Relaxed structures: Hf3Se4Te2

In Hf3Se4Te2, every Hf atom was replaced by Ti or Zr. Each began in the structure of Hf3Se4Te2, and the atoms and the lattice relaxed within its symmetry.

Ti3Se4Te2 (C2/m), relaxed in rev-vdW-DF2 (VASP):
{"group": "C2/m", "cell": {"a": 13.969, "b": 3.575, "c": 8.815, "beta": 108.05}, "sites": [["Se", "4i", 0.0301, 0.5, 0.811], ["Se", "4i", 0.1914, 0, 0.1346], ["Te", "4i", 0.1323, 0, 0.5413], ["Ti", "2a", 0, 0, 0], ["Ti", "4i", 0.1583, 0.5, 0.3163]]}

Zr3Se4Te2 (C2/m), relaxed in r2SCAN+D3(BJ) (VASP):
{"group": "C2/m", "cell": {"a": 14.645, "b": 3.856, "c": 9.168, "beta": 106.13}, "sites": [["Se", "4i", 0.025, 0.5, 0.8092], ["Se", "4i", 0.1885, 0, 0.135], ["Te", "4i", 0.1324, 0, 0.5424], ["Zr", "2a", 0, 0, 0], ["Zr", "4i", 0.1635, 0.5, 0.3235]]}

Zr3Se4Te2 (C2/m), relaxed in rev-vdW-DF2 (VASP):
{"group": "C2/m", "cell": {"a": 14.531, "b": 3.813, "c": 9.138, "beta": 106.34}, "sites": [["Se", "4i", 0.0276, 0.5, 0.8073], ["Se", "4i", 0.1914, 0, 0.1332], ["Te", "4i", 0.1302, 0, 0.5439], ["Zr", "2a", 0, 0, 0], ["Zr", "4i", 0.1631, 0.5, 0.3228]]}

Ti3Se4Te2 (C2/m), held on the lattice of Hf3Se4Te2, relaxed in r2SCAN+D3(BJ) (VASP):
{"group": "C2/m", "cell": {"a": 14.695, "b": 3.823, "c": 9.14, "beta": 106.91}, "sites": [["Se", "4i", 0.0215, 0.5, 0.8178], ["Se", "4i", 0.1801, 0, 0.1428], ["Te", "4i", 0.1416, 0, 0.5369], ["Ti", "2a", 0, 0, 0], ["Ti", "4i", 0.1567, 0.5, 0.317]]}

Ti3Se4Te2 (C2/m), held on the lattice of Hf3Se4Te2, relaxed in rev-vdW-DF2 (VASP):
{"group": "C2/m", "cell": {"a": 14.587, "b": 3.796, "c": 9.112, "beta": 106.87}, "sites": [["Se", "4i", 0.0241, 0.5, 0.8162], ["Se", "4i", 0.1826, 0, 0.1403], ["Te", "4i", 0.14, 0, 0.5368], ["Ti", "2a", 0, 0, 0], ["Ti", "4i", 0.1554, 0.5, 0.3138]]}
